Relaxed structures: InGa4NAs4

One point defect at a time was put into InGa4NAs4: N vacancy; Ga vacancy (site 1 of 4); As vacancy (site 4 of 4). The perfect cell has 40 atoms. Its lattice was held, and the atoms relaxed.

A neutral N vacancy in InGa4NAs4 (R3m), 40-atom cell, spin-polarized, relaxed in r2SCAN:
{"group": "R3m", "cell": {"a": 7.836, "c": 47.844}, "sites": [["As", "3a", 0, 0, 0.1473], ["As", "3a", 0, 0, 0.354], ["As", "3a", 0, 0, 0.5491], ["As", "3a", 0, 0, 0.9536], ["As", "9b", 0.0016, 0.5008, 0.5495], ["As", "9b", 0.0098, 0.5049, 0.3552], ["As", "9b", 0.1667, 0.3334, 0.285], ["As", "9b", 0.1672, 0.3345, 0.4796], ["Ga", "3a", 0, 0, 0.303], ["Ga", "3a", 0, 0, 0.4976], ["Ga", "3a", 0, 0, 0.7144], ["Ga", "3a", 0, 0, 0.9018], ["Ga", "9b", 0.0011, 0.5006, 0.4981], ["Ga", "9b", 0.0025, 0.5013, 0.7052], ["Ga", "9b", 0.0046, 0.5023, 0.3038], ["Ga", "9b", 0.1668, 0.3336, 0.2338], ["In", "3a", 0, 0, 0.0918], ["In", "9b", 0.017, 0.5085, 0.0904], ["N", "9b", 0.0003, 0.5001, 0.7461]]}

A neutral N vacancy in InGa4NAs4 (R3m), 40-atom cell, spin-polarized, relaxed in PBEsol:
{"group": "R3m", "cell": {"a": 7.82, "c": 47.799}, "sites": [["As", "3a", 0, 0, 0.0462], ["As", "3a", 0, 0, 0.4512], ["As", "3a", 0, 0, 0.6461], ["As", "3a", 0, 0, 0.853], ["As", "9b", 0.0001, 0.5001, 0.0484], ["As", "9b", 0.0014, 0.5007, 0.854], ["As", "9b", 0.1677, 0.3355, 0.7839], ["As", "9b", 0.1733, 0.3466, 0.9779], ["Ga", "3a", 0, 0, 0.098], ["Ga", "3a", 0, 0, 0.2836], ["Ga", "3a", 0, 0, 0.5027], ["Ga", "3a", 0, 0, 0.6969], ["Ga", "9b", 0.0004, 0.5002, 0.0996], ["Ga", "9b", 0.1672, 0.3345, 0.8354], ["Ga", "9b", 0.1684, 0.3369, 0.628], ["Ga", "9b", 0.1693, 0.3386, 0.0292], ["In", "3a", 0, 0, 0.9085], ["In", "9b", 0.1754, 0.3507, 0.2432], ["N", "9b", 0.167, 0.3339, 0.5872]]}

A neutral Ga vacancy (site 1 of 4) in InGa4NAs4 (R3m), 40-atom cell, spin-polarized, relaxed in r2SCAN:
{"group": "R3m", "cell": {"a": 7.836, "c": 47.844}, "sites": [["As", "3a", 0, 0, 0.0442], ["As", "3a", 0, 0, 0.4517], ["As", "3a", 0, 0, 0.6479], ["As", "3a", 0, 0, 0.8537], ["As", "9b", 0.0004, 0.5002, 0.8542], ["As", "9b", 0.0285, 0.5142, 0.6491], ["As", "9b", 0.1673, 0.3347, 0.3826], ["As", "9b", 0.1676, 0.3352, 0.7845], ["Ga", "3a", 0, 0, 0.2069], ["Ga", "3a", 0, 0, 0.4003], ["Ga", "3a", 0, 0, 0.8023], ["Ga", "9b", 0.0004, 0.5002, 0.8032], ["Ga", "9b", 0.0061, 0.5031, 0.9979], ["Ga", "9b", 0.1672, 0.3343, 0.5399], ["Ga", "9b", 0.1718, 0.3437, 0.7328], ["In", "3a", 0, 0, 0.5927], ["In", "9b", 0.0003, 0.5002, 0.5937], ["N", "3a", 0, 0, 0.2474], ["N", "9b", "1/6", 0.3333, 0.5803]]}

A neutral Ga vacancy (site 1 of 4) in InGa4NAs4 (R3m), 40-atom cell, spin-polarized, relaxed in PBEsol:
{"group": "R3m", "cell": {"a": 7.82, "c": 47.799}, "sites": [["As", "3a", 0, 0, 0.1466], ["As", "3a", 0, 0, 0.352], ["As", "3a", 0, 0, 0.5483], ["As", "3a", 0, 0, 0.9587], ["As", "9b", 0.0018, 0.5009, 0.9511], ["As", "9b", 0.0029, 0.5015, 0.5493], ["As", "9b", 0.1671, 0.3341, 0.4789], ["As", "9b", 0.1867, 0.3733, 0.6835], ["Ga", "3a", 0, 0, 0.1981], ["Ga", "3a", 0, 0, 0.5998], ["Ga", "3a", 0, 0, 0.7923], ["Ga", "9b", 0.0017, 0.5008, 0.793], ["Ga", "9b", 0.0144, 0.5072, 0.6011], ["Ga", "9b", 0.1671, 0.3342, 0.53], ["Ga", "9b", 0.1714, 0.3428, 0.3359], ["In", "3a", 0, 0, 0.4072], ["In", "9b", 0.1672, 0.3344, 0.739], ["N", "3a", 0, 0, 0.7518], ["N", "9b", 0.0003, 0.5001, 0.7526]]}

A neutral As vacancy (site 4 of 4) in InGa4NAs4 (R3m), 40-atom cell, relaxed in r2SCAN:
{"group": "R3m", "cell": {"a": 7.836, "c": 47.844}, "sites": [["As", "3a", 0, 0, 0.0497], ["As", "3a", 0, 0, 0.4513], ["As", "3a", 0, 0, 0.855], ["As", "9b", 0.0006, 0.5003, 0.4521], ["As", "9b", 0.001, 0.5005, 0.6469], ["As", "9b", 0.167, 0.334, 0.1876], ["As", "9b", 0.1684, 0.3368, 0.3821], ["Ga", "3a", 0, 0, 0.2059], ["Ga", "3a", 0, 0, 0.3995], ["Ga", "3a", 0, 0, 0.8037], ["Ga", "3a", 0, 0, 0.9986], ["Ga", "9b", 0.0003, 0.5001, 0.401], ["Ga", "9b", 0.0022, 0.5011, 0.2066], ["Ga", "9b", 0.1673, 0.3347, 0.1365], ["Ga", "9b", 0.1707, 0.3414, 0.3308], ["In", "3a", 0, 0, 0.5947], ["In", "9b", 0.0005, 0.5002, 0.5916], ["N", "3a", 0, 0, 0.2466], ["N", "9b", 0.1673, 0.3346, 0.5807]]}

A neutral As vacancy (site 4 of 4) in InGa4NAs4 (R3m), 40-atom cell, relaxed in PBEsol:
{"group": "R3m", "cell": {"a": 7.82, "c": 47.799}, "sites": [["As", "3a", 0, 0, 0.0489], ["As", "3a", 0, 0, 0.4503], ["As", "3a", 0, 0, 0.6448], ["As", "9b", 0.0007, 0.5003, 0.6457], ["As", "9b", 0.004, 0.502, 0.4514], ["As", "9b", 0.1668, 0.3335, 0.1864], ["As", "9b", 0.167, 0.334, 0.3812], ["Ga", "3a", 0, 0, 0.1008], ["Ga", "3a", 0, 0, 0.294], ["Ga", "3a", 0, 0, 0.5016], ["Ga", "3a", 0, 0, 0.6961], ["Ga", "9b", 0.0018, 0.5009, 0.6968], ["Ga", "9b", 0.0128, 0.5064, 0.5027], ["Ga", "9b", 0.1668, 0.3336, 0.4323], ["Ga", "9b", 0.1679, 0.3358, 0.6266], ["In", "3a", 0, 0, 0.9059], ["In", "9b", 0.1667, 0.3334, 0.2416], ["N", "3a", 0, 0, 0.2532], ["N", "9b", 0.0005, 0.5003, 0.2524]]}
